Orthorhombic Sc3Ru3Fe2CoGa3 from first principles

Sc3Ru3Fe2CoGa3 was built from ScRuCoGa (F-43m) by replacing 66.7% of the Co by Fe in an ordered pattern.

The DFT code relaxed the cell in PBEsol, with the DFT code's soft PAW datasets, plane waves to 420 eV, Gaussian smearing of 0.1 eV. A copy was also relaxed with the machine-learned potential SevenNet-l3i5.

Computing times, on virtual CPUs of a shared AMD EPYC server
Method | k-points | One run
PBEsol | 7×7×7 | 2.8 min on 2 CPUs
r2SCAN | 7×7×7 | 5.1 min on 2 CPUs
SevenNet-l3i5 | n/a | under 1 s on 1 CPU
PBEsol+DMFT (w2dynamics) | 8×8×8 | not given
One run is the wall time to compute the 12-atom cell from scratch, at fixed geometry with those k-points, plus any analysis of its bands, orbitals and charges, which differs between methods. DMFT's k-points and times are for primitive cells, which can have fewer atoms, and one run covers its bands and all the iterations of its loop.

The density of states is a broadened average over interpolated bands, and can be 20% or more from the value at the Fermi level itself. Bulk Sc3Ru3Fe2CoGa3 was computed with parallel spins. At its relaxed geometry under PBEsol, the lower of two antiparallel starts ends within 15 meV per magnetic atom, so the true order is left open.

The crystal is orthorhombic, Imm2 (No. 44), with a = 4.281 Å, b = 12.845 Å, c = 6.076 Å. Its sites are Sc 4d (0, 0.3373, 0.995), 2a (0, 0, 0.009); Fe 4d (0, 0.1675, 0.751); Co 2b (1/2, 0, 0.249); Ga 4d (0, 0.3349, 0.501), 2a (0, 0, 0.498); Ru 4d (0, 0.1700, 0.249), 2b (0, 1/2, 0.251).

Formation energy (eV/atom): PBEsol gives −0.344, SevenNet-l3i5 gives −0.388
Spin moment per atom (μB): PBEsol gives 0.33
Volume per atom (Å³): PBEsol gives 13.92, SevenNet-l3i5 gives 14.59
Bulk modulus (GPa): PBEsol gives 162
Density of states within 0.4 eV of E_F (states/eV per atom): PBEsol gives 1.01
Shear modulus (GPa): PBEsol gives 55
Debye temperature from elasticity (K): PBEsol gives 362

It has no band gap in PBEsol, and the states at the Fermi level are mainly Fe d and Ru d. Dynamical mean-field theory (PBEsol+DMFT in w2dynamics; U = 7.3 eV and J = 0.88 eV on Co d; U = 6.6 eV and J = 0.82 eV on Fe d; U = 4.7 eV and J = 0.62 eV on Ru d) describes the paramagnet at 600 K. Such results depend on U and J. The paramagnet is a metal whose quasiparticles are damped, so its mass enhancement is rough. It has a mass enhancement of 2.4 and unscreened d moments of up to 1.6 μB.

At 0 K, PBEsol finds no imaginary vibration at the zone centre, though SevenNet-l3i5 finds it unstable, with imaginary vibration at the zone centre (down to 66i cm⁻¹). Its PBEsol energy of mixing from ScRuCoGa and ScRuFeGa in the F-43m structure is −5 meV/atom.